TaW2C2 (P63/mmc)

This crystal was derived from HfTi2C2 (P63/mmc; itself made from Ti3C2 by substitution) by replacing Hf by Ta, then replacing Ti by W.

How was it computed?
Structure relaxed by PBEsol in the program GPAW. Relaxed separately: the machine-learned potential PET-OMat-S.

Computing times, on virtual CPUs of a shared Intel Xeon server
Method | k-points | One run
PBEsol (GPAW) | 13×13×2 | 2.4 min on 2 CPUs
LAK (VASP) | 13×13×2 | not given
PET-OMat-S | n/a | under 1 s on 1 CPU
One run is the wall time to compute the 10-atom cell from scratch, at fixed geometry with those k-points, plus any analysis of its bands, orbitals and charges, which differs between methods.

A machine-learned potential finds that this structure, once disturbed, distorts and gains at least 203 meV per atom. The formation energy's elemental references include diamond-cubic C. The density of states is a broadened average over interpolated bands, and can be 20% or more from the value at the Fermi level itself.

Where are the atoms?
{"space_group": "P63/mmc (No. 194)", "abc_angstrom": [3.062, 3.062, 15.157], "angles": [90, 90, 120], "sites": [["C", "4f", 0.3333, 0.6667, 0.0888], ["W", "4f", 0.6667, 0.3333, 0.1636], ["Ta", "2a", 0, 0, 0]]}

What does the calculation predict?
Property | Method and value
Formation energy (eV/atom) | PBEsol gives −0.042, PET-OMat-S gives −0.065
Volume per atom (Å³) | PBEsol gives 12.30, PET-OMat-S gives 12.66
Density of states at E_F (states/eV per atom) | PBEsol gives 0.52

It has no band gap in PBEsol, and the states at the Fermi level are mainly W d.

What is known of its stability?
At 0 K, PET-OMat-S finds it unstable against strain.